Relaxed structures: Y3Sc2InN6

In Y3Sc2InN6, one Sc atom in 4 was replaced by Mg, Ca or Sr. All runs used one cell of 24 atoms, in which the atoms and the lattice relaxed.

Mg substituting for Sc in Y3Sc2InN6 (P2/m), 1 in 4, relaxed in r2SCAN (VASP):
24
Lattice="-5.8055 -3.3612 0.001 5.8055 -3.3612 -0.001 -0.0014 -3.3612 8.2121" pbc="T T T"
N 2.927 -3.407 0.035
N -2.878 -3.316 0.036
N -0.078 -1.681 0.057
Sc -1.944 -1.681 1.326
Sc -1.955 -5.042 1.361
Y -4.835 -3.37 1.355
Y 0.97 -3.352 1.354
N -0.991 -6.699 2.694
N -3.757 -5.042 2.652
N 2.001 -5.042 2.699
N -0.991 -3.385 2.694
Y 2.893 -6.715 4.115
In 0.023 -5.042 4.111
In 5.78 -5.042 4.126
Y 2.894 -3.369 4.115
N 0.976 -6.745 5.497
N -2.048 -5.042 5.549
N 3.837 -5.042 5.486
N 0.976 -3.339 5.497
Y -0.968 -6.72 6.839
Mg 1.966 -5.042 6.846
Y -0.968 -3.363 6.839
Sc -3.857 -5.042 6.853
N 0.007 -8.403 8.2

Mg substituting for Sc in Y3Sc2InN6 (P2/m), 1 in 4, relaxed in PBEsol (VASP):
24
Lattice="-5.7683 -3.3378 0.0048 5.7683 -3.3378 -0.0048 -0.0068 -3.3378 8.1541" pbc="T T T"
N 2.909 -3.382 0.034
N -2.859 -3.293 0.039
N -0.084 -1.669 0.062
Sc -1.945 -5.007 1.35
Y 0.964 -3.33 1.346
Sc -1.93 -1.669 1.32
Y -4.805 -3.346 1.351
N -3.723 -5.007 2.626
N -0.993 -6.653 2.663
N 1.994 -5.007 2.674
N -0.993 -3.36 2.663
Y 2.872 -6.669 4.084
In 0.021 -5.007 4.082
In 5.738 -5.007 4.091
Y 2.872 -3.344 4.084
N 3.805 -5.007 5.446
N 0.968 -6.7 5.46
N -2.049 -5.007 5.518
N 0.968 -3.313 5.46
Y -0.965 -6.673 6.791
Sc -3.835 -5.007 6.813
Mg 1.953 -5.007 6.807
Y -0.965 -3.341 6.791
N 0.006 -8.344 8.138

Ca substituting for Sc in Y3Sc2InN6 (P2/m), 1 in 4, relaxed in r2SCAN (VASP):
24
Lattice="-5.8518 -3.3828 0.0141 5.8518 -3.3828 -0.0141 -0.0199 -3.3828 8.2702" pbc="T T T"
N 2.961 -3.482 0.046
N -2.891 -3.284 0.06
N -0.103 -1.691 0.082
Sc -1.962 -1.691 1.341
Y 0.973 -6.767 1.388
Sc -1.954 -5.074 1.414
Y 0.973 -3.381 1.388
N -3.761 -5.074 2.65
N -1.004 -6.724 2.708
N 2.007 -5.074 2.726
N -1.004 -3.425 2.708
Y -2.933 -6.761 4.137
In 0.016 -5.074 4.128
Y -2.933 -3.387 4.137
In 5.803 -5.074 4.165
N 0.94 -6.829 5.478
N 3.896 -5.074 5.472
N 0.94 -3.319 5.478
N -2.082 -5.074 5.601
Y -0.995 -6.766 6.899
Y 4.856 -6.765 6.885
Sc -3.883 -5.074 6.937
Ca 1.926 -5.074 6.888
N -0.005 -8.457 8.256

Ca substituting for Sc in Y3Sc2InN6 (P2/m), 1 in 4, relaxed in PBEsol (VASP):
24
Lattice="-5.8048 -3.3595 0.013 5.8048 -3.3595 -0.013 -0.0184 -3.3595 8.2051" pbc="T T T"
N 2.937 -3.458 0.045
N -2.868 -3.261 0.058
N -0.102 -1.68 0.082
Sc -1.947 -1.68 1.333
Y 0.965 -6.721 1.377
Sc -1.936 -5.039 1.397
Y 0.965 -3.358 1.377
N -3.725 -5.039 2.625
N -1.001 -6.678 2.677
N 2.004 -5.039 2.698
N -1.001 -3.401 2.677
Y -2.909 -6.714 4.104
In 0.014 -5.039 4.101
In 5.759 -5.039 4.127
Y -2.909 -3.364 4.104
N 0.94 -6.784 5.446
N 3.856 -5.039 5.436
N 0.94 -3.295 5.446
N -2.07 -5.039 5.56
Y -0.987 -6.72 6.844
Y 4.818 -6.718 6.831
Ca 1.912 -5.039 6.835
Sc -3.852 -5.039 6.883
N -0.005 -8.399 8.194

Sr substituting for Sc in Y3Sc2InN6 (P2/m), 1 in 4, relaxed in r2SCAN (VASP):
24
Lattice="-5.8962 -3.401 0.0242 5.8962 -3.401 -0.0242 -0.0342 -3.401 8.3136" pbc="T T T"
N 2.991 -3.552 0.05
N -2.905 -3.25 0.074
N -0.138 -1.7 0.117
Y 0.975 -6.799 1.412
Y 0.975 -3.404 1.412
Sc -1.977 -1.7 1.355
Sc -1.948 -5.101 1.458
N -3.77 -5.101 2.644
N -1.018 -6.742 2.72
N 2.014 -5.101 2.747
N -1.018 -3.461 2.72
In 0.014 -5.101 4.138
Y -2.957 -6.788 4.154
In 5.826 -5.101 4.181
Y -2.957 -3.414 4.154
N 0.909 -6.888 5.454
N 3.947 -5.101 5.462
N 0.909 -3.315 5.454
N -2.12 -5.101 5.645
Y -1.014 -6.804 6.942
Y 4.882 -6.8 6.917
Sr 1.92 -5.101 6.925
Sc -3.895 -5.101 7.014
N -0.022 -8.502 8.301

Sr substituting for Sc in Y3Sc2InN6 (P2/m), 1 in 4, relaxed in PBEsol (VASP):
24
Lattice="-5.8505 -3.3782 0.0242 5.8505 -3.3782 -0.0242 -0.0341 -3.3782 8.2494" pbc="T T T"
N 2.966 -3.53 0.047
N -2.884 -3.226 0.071
N -0.138 -1.689 0.117
Y 0.968 -6.753 1.403
Sc -1.93 -5.067 1.442
Y 0.968 -3.382 1.403
Sc -1.964 -1.689 1.35
N -3.735 -5.067 2.619
N -1.016 -6.697 2.688
N 2.013 -5.067 2.717
N -1.016 -3.437 2.688
Y -2.933 -6.742 4.123
In 0.01 -5.067 4.114
In 5.782 -5.067 4.14
Y -2.933 -3.392 4.123
N 0.908 -6.844 5.419
N 3.909 -5.067 5.424
N 0.908 -3.29 5.419
N -2.107 -5.067 5.603
Y -1.007 -6.758 6.89
Y 4.843 -6.755 6.866
Sr 1.904 -5.067 6.873
Sc -3.867 -5.067 6.962
N -0.023 -8.445 8.24
